Computed properties of Zr2AgAl2 (P4/mbm)

This crystal was built from Zr2AuAl2 (P4/mbm) by replacing Au by Ag.

Method
Our DFT code relaxed the cell in r2SCAN, with our DFT code's soft PAW datasets, plane waves to 500 eV, Gaussian smearing of 0.1 eV. A copy was also relaxed with PBEsol (our DFT code).

Computing times, on virtual CPUs of a shared AMD EPYC server
Method | k-points | One run
r2SCAN (our DFT code) | 5×5×8 | 31 s on 1 CPU
PBEsol (our DFT code) | 5×5×8 | 21 s on 1 CPU
r2SCAN+rVV10 (VASP) | 5×5×8 | not given
HSE06 (our DFT code) | 5×5×8 | 55 s on 6 CPUs
HISS (our DFT code) | 5×5×8 | 48 s on 6 CPUs
One run is the wall time to compute the 10-atom cell from scratch, at fixed geometry with those k-points, plus any analysis of its bands, orbitals and charges, which differs between methods.

The resistivity is only the part that phonons cause in a perfect, ordered crystal, by the Boltzmann equation with harmonic phonons and no thermal expansion. In tests, half of 74 compounds measured 1.1 to 2 times r2SCAN's value, or 1.2 to 2.1 times PBEsol's, in part from their defects. A quarter measured more, carbides often several times as much, and a few about a third less than was computed. The mean over directions is the inverse of the mean conductivity, and is near a polycrystal's value.

Structure
{"space_group": "P4/mbm (No. 127)", "abc_angstrom": [6.656, 6.656, 4.31], "angles": [90, 90, 90], "sites": [["Al", "4h", 0.1372, 0.3628, 0.5], ["Zr", "4g", 0.3362, 0.1638, 0], ["Ag", "2b", 0, 0, 0.5]]}

Properties
Property | Method and value
Formation energy (eV/atom) | r2SCAN gives −0.408, PBEsol gives −0.392
Volume per atom (Å³) | r2SCAN gives 19.09, PBEsol gives 18.68
Resistivity from phonons at 300 K (mean over directions), in μΩ cm | r2SCAN gives 48.4, PBEsol gives 49.2
Bulk modulus (GPa) | PBEsol gives 115

It has no band gap in r2SCAN, and the states at the Fermi level are mainly Zr d. It has none in HSE06 or HISS either.

Stability
At 0 K, r2SCAN finds no imaginary vibration in a supercell of 120 atoms.